Relaxed structures: B13Ge2

In B13Ge2, every B atom was replaced by P or Ga. Each began in the structure of B13Ge2, and the atoms and the lattice relaxed within its symmetry.

B13Ge2 (R-3m), unstable to distortion according to a learned potential, relaxed in r2SCAN (our DFT code):
{"group": "R-3m", "cell": {"a": 6.291, "c": 12.238}, "sites": [["B", "3b", 0, 0, 0.5], ["B", "18h", 0.0395, 0.5197, 0.6935], ["B", "18h", 0.1035, 0.207, 0.8821], ["Ge", "6c", 0, 0, 0.3436]]}

B13Ge2 (R-3m), unstable to distortion according to a learned potential, relaxed in r2SCAN+SOC (our DFT code):
{"group": "R-3m", "cell": {"a": 6.291, "c": 12.238}, "sites": [["B", "3b", 0, 0, 0.5], ["B", "18h", 0.0395, 0.5197, 0.6935], ["B", "18h", 0.1035, 0.2069, 0.8821], ["Ge", "6c", 0, 0, 0.3437]]}

Ga13Ge2 (R-3m), relaxed in PBE (our DFT code):
{"group": "R-3m", "cell": {"a": 8.458, "c": 17.783}, "sites": [["Ga", "3b", 0, 0, 0.5], ["Ga", "18h", 0.0025, 0.5012, 0.6926], ["Ga", "18h", 0.1056, 0.2113, 0.8813], ["Ge", "6c", 0, 0, 0.3621]]}

Ga13Ge2 (R-3m), relaxed in RPBE (GPAW):
{"group": "R-3m", "cell": {"a": 8.589, "c": 18.154}, "sites": [["Ga", "3b", 0, 0, 0.5], ["Ga", "18h", 0.0024, 0.5012, 0.6924], ["Ga", "18h", 0.1058, 0.2115, 0.8817], ["Ge", "6c", 0, 0, 0.3635]]}

Ga13Ge2 (R-3m), relaxed in r2SCAN+SOC (our DFT code):
{"group": "R-3m", "cell": {"a": 8.315, "c": 17.487}, "sites": [["Ga", "3b", 0, 0, 0.5], ["Ga", "18h", 0.0024, 0.5012, 0.6923], ["Ga", "18h", 0.1058, 0.2116, 0.8814], ["Ge", "6c", 0, 0, 0.3628]]}
